Relaxed structures: Ag

In pure Ag, one Ag atom in 36 (site 1 of 2) was replaced by Co, Pd or In. All runs used one cell of 36 atoms, in which the atoms and the lattice relaxed.

Co substituting for Ag (site 1 of 2) in Ag (P63/mmc), 1 in 36, spin-polarized, relaxed in LDA (VASP):
{"group": "P-3m1", "cell": {"a": 8.486, "c": 9.189}, "sites": [["Ag", "1b", 0, 0, 0.5], ["Ag", "2d", "1/3", "2/3", 0.499], ["Ag", "2d", "1/3", "2/3", 0.9995], ["Ag", "6g", 0, 0.3288, 0], ["Ag", "6h", 0, 0.3329, 0.5], ["Ag", "6i", 0.1093, 0.2185, 0.2459], ["Ag", "6i", 0.1108, 0.5554, 0.2489], ["Ag", "6i", 0.2224, 0.4449, 0.7495], ["Co", "1a", 0, 0, 0]]}

Pd substituting for Ag (site 1 of 2) in Ag (P63/mmc), 1 in 36, relaxed in LDA (VASP):
{"group": "P-3m1", "cell": {"a": 8.506, "c": 9.195}, "sites": [["Ag", "1b", 0, 0, 0.5], ["Ag", "2d", "1/3", "2/3", 0.4997], ["Ag", "2d", "1/3", "2/3", 0.9997], ["Ag", "6g", 0, 0.3319, 0], ["Ag", "6h", 0, 0.3331, 0.5], ["Ag", "6i", 0.1105, 0.2209, 0.2489], ["Ag", "6i", 0.111, 0.5555, 0.2499], ["Ag", "6i", 0.2223, 0.4447, 0.7498], ["Pd", "1a", 0, 0, 0]]}

In substituting for Ag (site 1 of 2) in Ag (P63/mmc), 1 in 36, relaxed in LDA (VASP):
{"group": "P-3m1", "cell": {"a": 8.508, "c": 9.292}, "sites": [["Ag", "1b", 0, 0, 0.5], ["Ag", "2d", "1/3", "2/3", 0.0006], ["Ag", "2d", "1/3", "2/3", 0.4996], ["Ag", "6g", 0, 0.3355, 0], ["Ag", "6h", 0, 0.3337, 0.5], ["Ag", "6i", 0.1111, 0.5556, 0.2502], ["Ag", "6i", 0.112, 0.2239, 0.2518], ["Ag", "6i", 0.2225, 0.4449, 0.7496], ["In", "1a", 0, 0, 0]]}
